Crystal record: Sc3CAs (Cmcm)

The starting structure is a calculated one from the Open Quantum Materials Database.

We optimised the atoms and lattice with plane-wave r2SCAN in our DFT code, keeping the symmetry. We then ran the hybrid HSE06 (our DFT code) on the result. For comparison we relaxed it with PBEsol (our DFT code).

Computing times, on virtual CPUs of a shared AMD EPYC server
Method | k-points | One run
r2SCAN (our DFT code) | 9×9×4 | 80 s on 1 CPU
r2SCAN (VASP) | 9×9×4 | not given
PBEsol (our DFT code) | 9×9×4 | 48 s on 1 CPU
r2SCAN+SOC (our DFT code) | 9×9×4 | 96 s on 2 CPUs
HSE06 (our DFT code) | 9×9×4 | 49 s on 8 CPUs
One run is the wall time to compute the 10-atom cell from scratch, at fixed geometry with those k-points, plus any analysis of its bands, orbitals and charges, which differs between methods.

The formation energy's elemental references include diamond-cubic C. HSE06 tends to make a metal's bands too wide and its moments too large, so a GGA is often nearer to measurement. The density of states is a broadened average over interpolated bands, and can be 20% or more from the value at the Fermi level itself.

The crystal is orthorhombic (Cmcm). Its primitive cell in JSON:
{"lattice_angstrom": [[1.783, -5.6123, 0.0], [1.783, 5.6123, 0.0], [0.0, 0.0, 8.6568]], "species": ["C", "C", "Sc", "Sc", "Sc", "Sc", "Sc", "Sc", "As", "As"], "fractional": [[0.0, 0.0, 0.0], [0.0, 0.0, 0.5], [0.9408, 0.0592, 0.25], [0.0592, 0.9408, 0.75], [0.6263, 0.3737, 0.0529], [0.3737, 0.6263, 0.9471], [0.3737, 0.6263, 0.5529], [0.6263, 0.3737, 0.4471], [0.251, 0.749, 0.25], [0.749, 0.251, 0.75]]}

At 0 K, PBEsol finds no imaginary vibration at the zone centre.

Formation energy (eV/atom): r2SCAN gives −1.056, PBEsol gives −0.931
Volume per atom (Å³): r2SCAN gives 17.32, PBEsol gives 16.77
Bulk modulus (GPa): PBEsol gives 109
Density of states at E_F (states/eV per atom): r2SCAN gives 0.70, HSE06 gives 0.48, PBEsol gives 0.85
Shear modulus (GPa): PBEsol gives 71
Debye temperature from elasticity (K): PBEsol gives 517

It has no band gap in r2SCAN, and the states at the Fermi level are mainly Sc d. It has none in HSE06 either.